Pd3AlPb2Br2 (Imm2)

Pd3AlPb2Br2 was built from Pd3AlPb2I2 (Imm2; itself made from Pd5AlI2 by substitution) by replacing I by Br.

Structure relaxed by rev-vdW-DF2 in the program Quantum ESPRESSO.

Computing times, on virtual CPUs of a shared server
Method | k-points | One run
rev-vdW-DF2 (Quantum ESPRESSO) | 9×9×9 | 3.7 min on 16 CPUs
r2SCAN+rVV10 (VASP) | 9×9×9 | not given
One run is the wall time to compute the 8-atom cell from scratch, at fixed geometry with those k-points, plus any analysis of its bands, orbitals and charges, which differs between methods.

A machine-learned potential finds that this structure, once disturbed, distorts and gains at least 55 meV per atom. The density of states is a broadened average over interpolated bands, and can be 20% or more from the value at the Fermi level itself. The formation energy's elemental references include the Br2 molecule. A review of the runs doubts the density of states, as the k-mesh, or the interpolation on it, may be too coarse.

data_Pd3AlPb2Br2
_symmetry_space_group_name_H-M 'Imm2'
_symmetry_Int_Tables_number 44
_cell_length_a 3.958
_cell_length_b 4.481
_cell_length_c 21.958
_cell_angle_alpha 90
_cell_angle_beta 90
_cell_angle_gamma 90
loop_
_atom_site_label
_atom_site_fract_x
_atom_site_fract_y
_atom_site_fract_z
Al1 0 0 0.4733
Pd1 0 0.5 0.0597
Pd2 0.5 0 0.4005
Pd3 0 0.5 0.4076
Br1 0 0 0.2199
Br2 0 0 0.8234
Pb1 0.5 0 0.1238
Pb2 0 0 0.9919

Formation energy (eV/atom): rev-vdW-DF2 gives −0.353
Volume per atom (Å³): rev-vdW-DF2 gives 24.34
Density of states at E_F (states/eV per atom): rev-vdW-DF2 gives 0.35

It has no band gap in rev-vdW-DF2.